WTaRuNi (Pmmm)

This crystal was modelled from WMoRuNi (Pmmm) by replacing Mo by Ta.

How was it computed?
Structure relaxed by r2SCAN in our DFT code. Relaxed separately: the hybrid HSE06 (our DFT code).

Computing times, on virtual CPUs of a shared Intel Xeon server
Method | k-points | One run
r2SCAN (our DFT code) | 9×9×9 | 42 s on 1 CPU
SCAN (VASP) | 9×9×9 | not given
HISS (our DFT code) | 7×7×7 | 73 s on 2 CPUs
HSE06 (our DFT code) | 7×7×7 | 68 s on 2 CPUs
One run is the wall time to compute the 4-atom cell from scratch, at fixed geometry with those k-points, plus any analysis of its bands, orbitals and charges, which differs between methods.

The properties listed below are for a state with no moment on Ni. The plasma energy is the unscreened one, from the bands' slopes on the Fermi surface, which was sampled on a fine grid of its own, and not on the k-mesh. It is not the plasmon's energy, which is shifted by transitions between bands. Among metals that have been measured, Drude fits to optical data mostly come within 10% of such values for simple and noble metals. They are up to about 40% lower for transition metals and their compounds, and lower still for strongly correlated ones. The mean over directions is a root mean square. Spin-orbit coupling can matter with Ta and W: in tests on metals with 5d elements, it lowered the plasma energy by 5% typically and 17% at most. The resistivity is only the part that phonons cause in a perfect, ordered crystal, by the Boltzmann equation with harmonic phonons and no thermal expansion. In tests, half of 74 compounds measured 1.1 to 2 times r2SCAN's value, or 1.2 to 2.1 times PBEsol's, in part from their defects. A quarter measured more, carbides often several times as much, and a few about a third less than was computed. Spin-orbit coupling is left out, and can matter with Ta or W: in tests with Ta, W, Re, Ir and Pt, leaving it out put the resistivity 4 to 36% low. The mean over directions is the inverse of the mean conductivity, and is near a polycrystal's value. HSE06 tends to make a metal's bands too wide and its moments too large, so a GGA is often nearer to measurement.

Where are the atoms?
The crystal is orthorhombic (Pmmm). Its primitive cell in extended XYZ format, in Å:
4
Lattice="3.8438 0 0 0 3.9426 0 0 0 3.7871" pbc="T T T"
Ni 0 1.971 1.894
Ta 1.922 1.971 0
Ru 1.922 0 1.894
W 0 0 0

What does the calculation predict?
Property | r2SCAN | HSE06
Formation energy (eV/atom) | −0.098 | −0.085
Volume per atom (Å³) | 14.35 | 14.25
Resistivity from phonons at 300 K (mean over directions), in μΩ cm | 14.2 | n/a
Drude plasma energy (mean over directions), in eV | 6.48 | n/a

It has no band gap in r2SCAN. It has none in HISS or HSE06 either.

What is known of its stability?
At 0 K, r2SCAN finds no imaginary vibration in a supercell of 256 atoms.